Relaxed structures: In2S3

A uniaxial stress strained In2S3 along [0001]. Positive strain is tensile. The atoms and the rest of the lattice relaxed, so that the only stress is the imposed one.

In2S3 (R-3c), relaxed in HSE06 (VASP):
{"group": "R-3c", "cell": {"a": 6.586, "c": 17.665}, "sites": [["In", "12c", 0, 0, 0.1447], ["S", "18e", 0, 0.2984, 0.25]]}

In2S3 (R-3c), -0.75% uniaxial strain along [0001], relaxed in HSE06 (VASP):
{"group": "R-3c", "cell": {"a": 6.599, "c": 17.531}, "sites": [["In", "12c", 0, 0, 0.1442], ["S", "18e", 0, 0.2983, 0.75]]}

In2S3 (R-3c), -0.75% uniaxial strain along [0001], relaxed in PBEsol (VASP):
{"group": "R-3c", "cell": {"a": 6.588, "c": 17.477}, "sites": [["In", "12c", 0, 0, 0.1441], ["S", "18e", 0, 0.2971, 0.75]]}

In2S3 (R-3c), -0.75% uniaxial strain along [0001], relaxed in r2SCAN (VASP):
{"group": "R-3c", "cell": {"a": 6.616, "c": 17.602}, "sites": [["In", "12c", 0, 0, 0.145], ["S", "18e", 0, 0.2995, 0.25]]}

In2S3 (R-3c), +0.75% uniaxial strain along [0001], relaxed in HSE06 (VASP):
{"group": "R-3c", "cell": {"a": 6.573, "c": 17.796}, "sites": [["In", "12c", 0, 0, 0.1451], ["S", "18e", 0, 0.2985, 0.25]]}

In2S3 (R-3c), +0.75% uniaxial strain along [0001], relaxed in PBEsol (VASP):
{"group": "R-3c", "cell": {"a": 6.561, "c": 17.741}, "sites": [["In", "12c", 0, 0, 0.145], ["S", "18e", 0, 0.2973, 0.75]]}

In2S3 (R-3c), +0.75% uniaxial strain along [0001], relaxed in r2SCAN (VASP):
{"group": "R-3c", "cell": {"a": 6.589, "c": 17.868}, "sites": [["In", "12c", 0, 0, 0.1459], ["S", "18e", 0, 0.2998, 0.75]]}

In2S3 (R-3c), +1.5% uniaxial strain along [0001], relaxed in HSE06 (VASP):
{"group": "R-3c", "cell": {"a": 6.56, "c": 17.929}, "sites": [["In", "12c", 0, 0, 0.1455], ["S", "18e", 0, 0.2986, 0.25]]}

In2S3 (R-3c), +1.5% uniaxial strain along [0001], relaxed in PBEsol (VASP):
{"group": "R-3c", "cell": {"a": 6.548, "c": 17.873}, "sites": [["In", "12c", 0, 0, 0.1455], ["S", "18e", 0, 0.2975, 0.75]]}

In2S3 (R-3c), +1.5% uniaxial strain along [0001], relaxed in r2SCAN (VASP):
{"group": "R-3c", "cell": {"a": 6.577, "c": 18.001}, "sites": [["In", "12c", 0, 0, 0.1463], ["S", "18e", 0, 0.2999, 0.25]]}

In2S3 (R-3c), +1.5% uniaxial strain along [0001], other dimensions held, relaxed in HSE06 (VASP):
{"group": "R-3c", "cell": {"a": 6.586, "c": 17.929}, "sites": [["In", "12c", 0, 0, 0.1454], ["S", "18e", 0, 0.2986, 0.75]]}

In2S3 (R-3c), +1.5% uniaxial strain along [0001], other dimensions held, relaxed in PBEsol (VASP):
{"group": "R-3c", "cell": {"a": 6.574, "c": 17.873}, "sites": [["In", "12c", 0, 0, 0.1454], ["S", "18e", 0, 0.2974, 0.25]]}

In2S3 (R-3c), +1.5% uniaxial strain along [0001], other dimensions held, relaxed in r2SCAN (VASP):
{"group": "R-3c", "cell": {"a": 6.603, "c": 18.001}, "sites": [["In", "12c", 0, 0, 0.1462], ["S", "18e", 0, 0.2998, 0.75]]}
